Hexagonal BaPt2Au3 from first principles

The starting structure is a calculated one from the Open Quantum Materials Database.

How was it computed?
r2SCAN: meta-GGA DFT, gave the structure
HSE06: hybrid DFT, relaxed for itself

Computing times, on virtual CPUs of a shared AMD EPYC server
Method | k-points | One run
r2SCAN | 7×7×8 | 48 s on 1 CPU
r2SCAN+SOC | 7×7×8 | 76 s on 1 CPU
HSE06 | 6×6×7 | 45 s on 4 CPUs
HSE03 | 6×6×7 | 42 s on 4 CPUs
One run is the wall time to compute the 6-atom cell from scratch, at fixed geometry with those k-points, plus any analysis of its bands, orbitals and charges, which differs between methods.

The plasma energy is the unscreened one, from the bands' slopes on the Fermi surface, which was sampled on a fine grid of its own, and not on the k-mesh. It is not the plasmon's energy, which is shifted by transitions between bands. Among metals that have been measured, Drude fits to optical data mostly come within 10% of such values for simple and noble metals. They are up to about 40% lower for transition metals and their compounds, and lower still for strongly correlated ones. The mean over directions is a root mean square. Spin-orbit coupling can matter with Au and Pt: in tests on metals with 5d elements, it lowered the plasma energy by 5% typically and 17% at most. The product ρλ of resistivity and mean free path follows from the Fermi surface alone, which was sampled on a fine grid of its own, and not on the k-mesh. It assumes one mean free path λ for all electrons, and gives neither ρ nor λ by itself. The smaller it is, the less resistivity a thin film's or wire's surfaces add. As a guide to real films it is rough: among metals that have been measured, fits to resistivity against thickness match it for some, and are larger for most, at times tenfold. The mean over directions is a harmonic one, and can be far from the value in any one direction: here the values in the basal plane and along c differ by a factor of up to 1.6. Spin-orbit coupling can matter with Au and Pt: in tests on W and Pt, it raised ρλ by 10 to 25%. HSE06 tends to make a metal's bands too wide and its moments too large, so a GGA is often nearer to measurement.

Where are the atoms?
The crystal is hexagonal (P6/mmm). Its primitive cell in JSON:
{"lattice_angstrom": [[5.7301, 0.0, 0.0], [-2.865, 4.9624, 0.0], [0.0, 0.0, 4.4307]], "species": ["Ba", "Pt", "Pt", "Au", "Au", "Au"], "fractional": [[0.0, 0.0, 0.0], [0.3333, 0.6667, 0.0], [0.6667, 0.3333, 0.0], [0.5, 0.0, 0.5], [0.5, 0.5, 0.5], [0.0, 0.5, 0.5]]}

What is known of its stability?
At 0 K, HSE06 finds no imaginary vibration at the zone centre, though the machine-learned potential MACE-MPA-0 finds a vibration that is very soft or unstable.

What does the calculation predict?
Property | Method and value
Formation energy (eV/atom) | r2SCAN gives −0.491, HSE06 gives −0.483
Volume per atom (Å³) | r2SCAN gives 21.00, HSE06 gives 21.01
Drude plasma energy (mean over directions), in eV | r2SCAN gives 4.78
Resistivity times mean free path, ρλ (mean over directions), in 10⁻¹⁶ Ω m² | r2SCAN gives 18.2

It has no band gap in r2SCAN, and the states at the Fermi level are mainly Pt d and Au d. It has none in HSE06 or HSE03 either.